Relaxed structures: GaAl4P2As3

One point defect at a time was put into GaAl4P2As3: Ga-on-Al antisite (next to 2 As and 2 P); As vacancy (site 2 of 2). The perfect cell has 50 atoms. Its lattice was held, and the atoms relaxed.

A neutral Ga-on-Al antisite (next to 2 As and 2 P) in GaAl4P2As3 (I-4m2), 50-atom cell, relaxed in HSE06:
50
Lattice="-7.9174 3.9587 0 -3.9587 -7.9174 0 1.9794 -5.9381 13.9875" pbc="T T T"
Ga -5.939 -5.937 0
Ga -9.896 -1.98 0
Ga -5.939 -1.98 0
Ga -1.979 -1.979 -0.001
Ga -5.937 1.98 0
P -7.917 -5.938 1.344
P -3.959 -5.938 1.344
P -7.918 -1.979 1.344
P -3.959 -1.978 1.345
P -7.917 1.978 1.345
Al -3.959 -7.918 2.677
Ga -7.917 -3.959 2.682
Al -3.958 -3.959 2.677
Al -7.918 -0.001 2.679
Al -3.959 0.001 2.679
As -5.938 -7.918 4.116
As -9.902 -3.959 4.119
As -5.933 -3.959 4.119
As -1.98 -3.959 4.116
As -5.938 0 4.115
Al -9.896 -5.939 5.554
Al -5.939 -5.939 5.554
Al -1.979 -5.937 5.554
Al -5.939 -1.978 5.554
Al -1.979 -1.979 5.554
As -3.959 -9.896 6.994
As -7.918 -5.938 6.994
As -3.959 -5.938 6.994
As -7.917 -1.979 6.994
As -3.958 -1.98 6.994
Al -7.917 -7.918 8.434
Al -3.959 -7.917 8.434
Al -7.917 -3.959 8.434
Al -3.959 -3.959 8.434
Al 0 -3.958 8.434
As -9.897 -7.917 9.872
As -5.938 -7.917 9.872
As -1.979 -7.918 9.872
As -5.938 -3.959 9.872
As -1.979 -3.959 9.872
Al -5.938 -9.897 11.309
Al -1.979 -9.897 11.309
Al -5.938 -5.938 11.309
Al -1.98 -5.938 11.309
Al -5.938 -1.979 11.309
P -7.917 -9.897 12.642
P -3.959 -9.897 12.642
P -7.917 -5.938 12.642
P -3.959 -5.938 12.643
P -0.001 -5.938 12.642

A neutral Ga-on-Al antisite (next to 2 As and 2 P) in GaAl4P2As3 (I-4m2), 50-atom cell, relaxed in PBEsol:
50
Lattice="-7.9034 3.9517 0 -3.9517 -7.9034 0 1.9758 -5.9275 13.9559" pbc="T T T"
Ga -5.929 -5.925 0.001
Ga -9.878 -1.978 0.001
Ga -5.929 -1.978 0.002
Ga -1.976 -1.976 -0.001
Ga -5.926 1.978 0.002
P -7.903 -5.922 1.336
P -3.952 -5.928 1.333
P -7.904 -1.981 1.336
P -3.952 -1.973 1.333
P -7.903 1.973 1.333
Al -3.951 -7.904 2.663
Ga -7.903 -3.952 2.667
Al -3.953 -3.951 2.663
Al -7.904 -0.003 2.666
Al -3.951 0.003 2.666
As -5.926 -7.904 4.101
As -9.879 -3.952 4.1
As -5.927 -3.952 4.1
As -1.978 -3.951 4.101
As -5.928 0 4.101
Al -9.878 -5.928 5.538
Al -5.929 -5.928 5.537
Al -1.974 -5.927 5.537
Al -5.929 -1.976 5.538
Al -1.976 -1.976 5.538
As -3.951 -9.878 6.977
As -7.903 -5.928 6.978
As -3.952 -5.928 6.976
As -7.903 -1.975 6.978
As -3.952 -1.977 6.977
Al -7.903 -7.904 8.417
Al -3.952 -7.903 8.417
Al -7.903 -3.952 8.417
Al -3.952 -3.952 8.417
Al 0 -3.951 8.417
As -9.879 -7.903 9.855
As -5.927 -7.903 9.855
As -1.976 -7.904 9.855
As -5.927 -3.951 9.855
As -1.976 -3.952 9.855
Al -5.928 -9.879 11.29
Al -1.975 -9.88 11.291
Al -5.927 -5.927 11.291
Al -1.977 -5.928 11.291
Al -5.928 -1.976 11.291
P -7.903 -9.879 12.622
P -3.952 -9.879 12.622
P -7.902 -5.928 12.623
P -3.952 -5.928 12.625
P -0.001 -5.927 12.623

A neutral Ga-on-Al antisite (next to 2 As and 2 P) in GaAl4P2As3 (I-4m2), 50-atom cell, relaxed in r2SCAN:
50
Lattice="-7.9115 3.9558 0 -3.9558 -7.9115 0 1.9779 -5.9337 13.9753" pbc="T T T"
Ga -5.935 -5.932 0.001
Ga -9.888 -1.98 0.001
Ga -5.935 -1.98 0.001
Ga -1.978 -1.978 -0.001
Ga -5.932 1.98 0.001
P -7.911 -5.931 1.342
P -3.956 -5.934 1.341
P -7.912 -1.981 1.342
P -3.956 -1.976 1.341
P -7.911 1.976 1.341
Al -3.955 -7.912 2.674
Ga -7.912 -3.956 2.677
Al -3.957 -3.955 2.674
Al -7.912 -0.002 2.678
Al -3.955 0.002 2.678
As -5.932 -7.912 4.112
As -9.892 -3.956 4.113
As -5.931 -3.956 4.113
As -1.979 -3.956 4.112
As -5.934 0 4.112
Al -9.888 -5.934 5.548
Al -5.935 -5.935 5.548
Al -1.976 -5.933 5.548
Al -5.935 -1.977 5.548
Al -1.978 -1.978 5.549
As -3.955 -9.889 6.987
As -7.911 -5.934 6.988
As -3.956 -5.934 6.986
As -7.912 -1.977 6.988
As -3.956 -1.979 6.987
Al -7.912 -7.912 8.426
Al -3.956 -7.911 8.426
Al -7.912 -3.956 8.426
Al -3.956 -3.956 8.426
Al 0 -3.955 8.426
As -9.889 -7.912 9.863
As -5.933 -7.911 9.863
As -1.978 -7.912 9.863
As -5.934 -3.956 9.863
As -1.978 -3.956 9.863
Al -5.934 -9.889 11.299
Al -1.977 -9.89 11.299
Al -5.933 -5.933 11.299
Al -1.979 -5.934 11.299
Al -5.934 -1.978 11.299
P -7.912 -9.89 12.633
P -3.956 -9.889 12.633
P -7.911 -5.934 12.634
P -3.956 -5.934 12.635
P -0.001 -5.933 12.634

A neutral As vacancy (site 2 of 2) in GaAl4P2As3 (I-4m2), 50-atom cell, spin-polarized, relaxed in HSE06:
{"group": "I-4", "cell": {"a": 8.852, "c": 27.975}, "sites": [["Al", "4e", 0, 0, 0.0964], ["Al", "4e", 0, 0, 0.3], ["Al", "8g", 0.083, 0.3358, 0.1986], ["Al", "8g", 0.093, 0.2937, 0.8003], ["Al", "8g", 0.1017, 0.3015, 0.5969], ["Al", "8g", 0.1021, 0.2959, 0.4043], ["As", "4f", 0, 0.5, 0.649], ["As", "8g", 0.0976, 0.8, 0.3521], ["As", "8g", 0.1002, 0.7984, 0.1477], ["As", "8g", 0.1221, 0.8061, 0.7512], ["Ga", "2b", 0, 0, 0.5], ["Ga", "8g", 0.0994, 0.3011, 0.0005], ["P", "4f", 0, 0.5, 0.0492], ["P", "8g", 0.097, 0.7982, 0.548], ["P", "8g", 0.0991, 0.8, 0.9516]]}

A neutral As vacancy (site 2 of 2) in GaAl4P2As3 (I-4m2), 50-atom cell, spin-polarized, relaxed in PBEsol:
{"group": "I-4", "cell": {"a": 8.836, "c": 27.912}, "sites": [["Al", "4e", 0, 0, 0.0964], ["Al", "4e", 0, 0, 0.3], ["Al", "8g", 0.081, 0.34, 0.1994], ["Al", "8g", 0.0925, 0.293, 0.8002], ["Al", "8g", 0.102, 0.3017, 0.5969], ["Al", "8g", 0.1023, 0.2956, 0.4043], ["As", "4f", 0, 0.5, 0.6491], ["As", "8g", 0.0978, 0.7994, 0.3519], ["As", "8g", 0.0993, 0.798, 0.1479], ["As", "8g", 0.124, 0.8066, 0.7514], ["Ga", "2b", 0, 0, 0.5], ["Ga", "8g", 0.0994, 0.3013, 0.0006], ["P", "4f", 0, 0.5, 0.0492], ["P", "8g", 0.0966, 0.7981, 0.5478], ["P", "8g", 0.0989, 0.7999, 0.9519]]}

A neutral As vacancy (site 2 of 2) in GaAl4P2As3 (I-4m2), 50-atom cell, spin-polarized, relaxed in r2SCAN:
{"group": "I-4", "cell": {"a": 8.845, "c": 27.951}, "sites": [["Al", "4e", 0, 0, 0.1998], ["Al", "4e", 0, 0, 0.4036], ["Al", "8g", 0.0835, 0.3347, 0.6987], ["Al", "8g", 0.0934, 0.294, 0.3004], ["Al", "8g", 0.1016, 0.3014, 0.0969], ["Al", "8g", 0.102, 0.2961, 0.9043], ["As", "4f", 0, 0.5, 0.1489], ["As", "8g", 0.0977, 0.7999, 0.8521], ["As", "8g", 0.1001, 0.7984, 0.6477], ["As", "8g", 0.1211, 0.8058, 0.2512], ["Ga", "2a", 0, 0, 0], ["Ga", "8g", 0.0994, 0.301, 0.5005], ["P", "4f", 0, 0.5, 0.5491], ["P", "8g", 0.0971, 0.7983, 0.0479], ["P", "8g", 0.0991, 0.8, 0.4517]]}
